Relaxed structures: CuIn2Sn2

One point defect at a time was put into CuIn2Sn2: Cu vacancy; Sn interstitial. The perfect cell has 30 atoms. Its lattice was held, and the atoms relaxed.

A neutral Cu vacancy in CuIn2Sn2 (C2/c), 30-atom cell, relaxed in PBEsol:
{"group": "C2", "cell": {"a": 13.779, "b": 11.496, "c": 9.086, "beta": 107.57}, "sites": [["Cu", "2b", 0, 0.9947, 0.5], ["Cu", "4c", 0.1663, 0.4934, 0.8319], ["Cu", "4c", 0.167, 0.4893, 0.3306], ["In", "4c", 0.0475, 0.8703, 0.7876], ["In", "4c", 0.0499, 0.1176, 0.2727], ["In", "4c", 0.1181, 0.3657, 0.5572], ["In", "4c", 0.1205, 0.6199, 0.0554], ["In", "4c", 0.214, 0.6181, 0.6065], ["In", "4c", 0.2166, 0.3618, 0.1049], ["Sn", "4c", 0.0006, 0.3664, 0.8254], ["Sn", "4c", 0.0019, 0.6198, 0.3221], ["Sn", "4c", 0.1591, 0.1113, 0.0107], ["Sn", "4c", 0.1641, 0.8657, 0.5152], ["Sn", "4c", 0.1663, 0.8685, 0.1647], ["Sn", "4c", 0.168, 0.1187, 0.6574]]}

A neutral Sn interstitial in CuIn2Sn2 (C2/c), 30-atom cell, relaxed in PBEsol:
{"group": "C2", "cell": {"a": 13.779, "b": 11.496, "c": 9.086, "beta": 107.57}, "sites": [["Cu", "2a", 0, 0.1337, 0], ["Cu", "2b", 0, 0.3298, 0.5], ["Cu", "4c", 0.1586, 0.8262, 0.8286], ["Cu", "4c", 0.169, 0.831, 0.336], ["In", "4c", 0.0579, 0.2004, 0.3021], ["In", "4c", 0.0585, 0.4653, 0.7501], ["In", "4c", 0.1089, 0.704, 0.0588], ["In", "4c", 0.1125, 0.9603, 0.5483], ["In", "4c", 0.2145, 0.7045, 0.6096], ["In", "4c", 0.2149, 0.9483, 0.1106], ["Sn", "2a", 0, 0.3612, 0], ["Sn", "4c", 0.0019, 0.9541, 0.1834], ["Sn", "4c", 0.0063, 0.7021, 0.3346], ["Sn", "4c", 0.1668, 0.4582, 0.4964], ["Sn", "4c", 0.1677, 0.2071, 0.6677], ["Sn", "4c", 0.1873, 0.1953, 0.012], ["Sn", "4c", 0.1946, 0.4732, 0.1754]]}
